Computed properties of Ti4Nb3 (I4/mmm)

The starting structure is a calculated one from the Alexandria database (agm003290250).

Our DFT code relaxed the cell in r2SCAN, with our DFT code's soft PAW datasets, plane waves to 500 eV, Gaussian smearing of 0.1 eV. That geometry also served for the hybrid HSE06 (our DFT code). A copy was also relaxed with PBEsol (our DFT code) and the machine-learned potential MACE-MPA-0.

Computing times, on virtual CPUs of a shared AMD EPYC server
Method | k-points | One run
r2SCAN (our DFT code) | 10×10×10 | 59 s on 1 CPU
r2SCAN (VASP) | 10×10×10 | not given
PBEsol (our DFT code) | 10×10×10 | 40 s on 1 CPU
OFR2 (VASP) | 10×10×10 | not given
r2SCAN+D3(BJ) (our DFT code) | 10×10×10 | 40 s on 1 CPU
HSE06 (our DFT code) | 10×10×10 | 38 s on 16 CPUs
HSEsol (our DFT code) | 10×10×10 | 37 s on 16 CPUs
MACE-MPA-0 | n/a | under 1 s on 1 CPU
One run is the wall time to compute the 7-atom cell from scratch, at fixed geometry with those k-points, plus any analysis of its bands, orbitals and charges, which differs between methods.

HSE06 tends to make a metal's bands too wide and its moments too large, so a GGA is often nearer to measurement. The density of states is a broadened average over interpolated bands, and can be 20% or more from the value at the Fermi level itself.

data_Ti4Nb3
_symmetry_space_group_name_H-M 'I4/mmm'
_symmetry_Int_Tables_number 139
_cell_length_a 3.3
_cell_length_b 3.3
_cell_length_c 22.497
_cell_angle_alpha 90
_cell_angle_beta 90
_cell_angle_gamma 90
loop_
_atom_site_label
_atom_site_fract_x
_atom_site_fract_y
_atom_site_fract_z
Ti1 0 0 0.1438
Ti2 0 0 0.4328
Nb1 0 0 0
Nb2 0 0 0.2846

Formation energy (eV/atom): r2SCAN gives 0.061, PBEsol gives 0.042, MACE-MPA-0 gives 0.035
Volume per atom (Å³): r2SCAN gives 17.50, PBEsol gives 16.93, MACE-MPA-0 gives 17.65
Bulk modulus (GPa): PBEsol gives 136, MACE-MPA-0 gives 97
Density of states at E_F (states/eV per atom): r2SCAN gives 1.73, HSE06 gives 1.40, PBEsol gives 1.76
Shear modulus (GPa): PBEsol gives 27, MACE-MPA-0 gives 21
Debye temperature from elasticity (K): PBEsol gives 265, MACE-MPA-0 gives 234

It has no band gap in r2SCAN, and the states at the Fermi level are mainly Ti d and Nb d. It has none in HSE06 or HSEsol either.

At 0 K, PBEsol finds no imaginary vibration at the zone centre, though MACE-MPA-0 finds it unstable, with imaginary vibration in a supercell of 28 atoms (down to 50i cm⁻¹). In r2SCAN it is unstable against its elements.